Relaxed structures: Sn2Ge3C

In Sn2Ge3C, one C atom in 4 was replaced by B or N. All runs used one cell of 24 atoms, in which the atoms and the lattice relaxed.

B substituting for C in Sn2Ge3C (P3m1), 1 in 4, relaxed in r2SCAN (VASP):
{"group": "P3m1", "cell": {"a": 7.899, "c": 9.989}, "sites": [["B", "1a", 0, 0, 0.7735], ["C", "3d", 0.0024, 0.5012, 0.7728], ["Ge", "1a", 0, 0, 0.9797], ["Ge", "1b", "1/3", "2/3", 0.0579], ["Ge", "1b", "1/3", "2/3", 0.2987], ["Ge", "3d", 0.333, 0.1665, 0.3084], ["Ge", "3d", 0.3335, 0.1667, 0.0658], ["Ge", "3d", 0.5006, 0.0013, 0.973], ["Sn", "1c", "2/3", "1/3", 0.4241], ["Sn", "1c", "2/3", "1/3", 0.7089], ["Sn", "3d", 0.1672, 0.3344, 0.7094], ["Sn", "3d", 0.1697, 0.3395, 0.4229]]}

B substituting for C in Sn2Ge3C (P3m1), 1 in 4, relaxed in PBEsol (GPAW):
{"group": "P3m1", "cell": {"a": 7.864, "c": 9.988}, "sites": [["B", "1a", 0, 0, 0.7715], ["C", "3d", 0.0025, 0.5013, 0.7708], ["Ge", "1a", 0, 0, 0.9782], ["Ge", "1b", "1/3", "2/3", 0.0572], ["Ge", "1b", "1/3", "2/3", 0.2985], ["Ge", "3d", 0.3328, 0.1664, 0.3092], ["Ge", "3d", 0.3335, 0.1667, 0.0659], ["Ge", "3d", 0.5009, 0.0017, 0.9718], ["Sn", "1c", "2/3", "1/3", 0.4263], ["Sn", "1c", "2/3", "1/3", 0.7096], ["Sn", "3d", 0.1675, 0.335, 0.7101], ["Sn", "3d", 0.1701, 0.3402, 0.4251]]}

N substituting for C in Sn2Ge3C (P3m1), 1 in 4, relaxed in r2SCAN (VASP):
{"group": "P3m1", "cell": {"a": 7.974, "c": 9.844}, "sites": [["C", "3d", 0.0017, 0.5008, 0.7731], ["Ge", "1a", 0, 0, 0.9722], ["Ge", "1b", "1/3", "2/3", 0.063], ["Ge", "1b", "1/3", "2/3", 0.3101], ["Ge", "3d", 0.0005, 0.5002, 0.9759], ["Ge", "3d", 0.331, 0.1655, 0.3079], ["Ge", "3d", 0.3325, 0.1662, 0.0605], ["N", "1a", 0, 0, 0.7739], ["Sn", "1c", "2/3", "1/3", 0.4171], ["Sn", "1c", "2/3", "1/3", 0.7069], ["Sn", "3d", 0.1666, 0.3331, 0.4225], ["Sn", "3d", 0.1686, 0.3372, 0.7125]]}

N substituting for C in Sn2Ge3C (P3m1), 1 in 4, relaxed in PBEsol (GPAW):
{"group": "P3m1", "cell": {"a": 7.933, "c": 9.853}, "sites": [["C", "3d", 0.002, 0.501, 0.7713], ["Ge", "1a", 0, 0, 0.9699], ["Ge", "1b", "1/3", "2/3", 0.0625], ["Ge", "1b", "1/3", "2/3", 0.3096], ["Ge", "3d", 0.0003, 0.5002, 0.9745], ["Ge", "3d", 0.3304, 0.1652, 0.308], ["Ge", "3d", 0.332, 0.166, 0.0603], ["N", "1a", 0, 0, 0.7711], ["Sn", "1c", "2/3", "1/3", 0.4196], ["Sn", "1c", "2/3", "1/3", 0.7081], ["Sn", "3d", 0.1668, 0.3336, 0.4254], ["Sn", "3d", 0.1689, 0.3378, 0.7136]]}
